Relaxed structures: Sn4Se3S

Biaxial strain was applied to Sn4Se3S in the (111) plane. Positive strain is tensile. The atoms and the rest of the lattice relaxed, so that the only stress is the imposed one.

Sn4Se3S (Pm-3m), +1.2% biaxial strain in the (111) plane, relaxed in PBE (VASP):
{"group": "R-3m", "cell": {"a": 8.594, "c": 10.284}, "sites": [["S", "3b", 0, 0, 0.5], ["Se", "9d", 0, 0.5, 0.5], ["Sn", "3a", 0, 0, 0], ["Sn", "9e", 0, 0.5, 0]]}

Sn4Se3S (Pm-3m), +2.4% biaxial strain in the (111) plane, relaxed in PBE (VASP):
{"group": "R-3m", "cell": {"a": 8.696, "c": 10.167}, "sites": [["S", "3b", 0, 0, 0.5], ["Se", "9d", 0, 0.5, 0.5], ["Sn", "3a", 0, 0, 0], ["Sn", "9e", 0, 0.5, 0]]}

Sn4Se3S (Pm-3m), +3.6% biaxial strain in the (111) plane, relaxed in PBE (VASP):
{"group": "R-3m", "cell": {"a": 8.798, "c": 10.045}, "sites": [["S", "3b", 0, 0, 0.5], ["Se", "9d", 0, 0.5, 0.5], ["Sn", "3a", 0, 0, 0], ["Sn", "9e", 0, 0.5, 0]]}

Sn4Se3S (Pm-3m), +3.6% biaxial strain in the (111) plane, other dimensions held, relaxed in PBE (VASP):
{"group": "R-3m", "cell": {"a": 8.798, "c": 10.401}, "sites": [["S", "3b", 0, 0, 0.5], ["Se", "9d", 0, 0.5, 0.5], ["Sn", "3a", 0, 0, 0], ["Sn", "9e", 0, 0.5, 0]]}
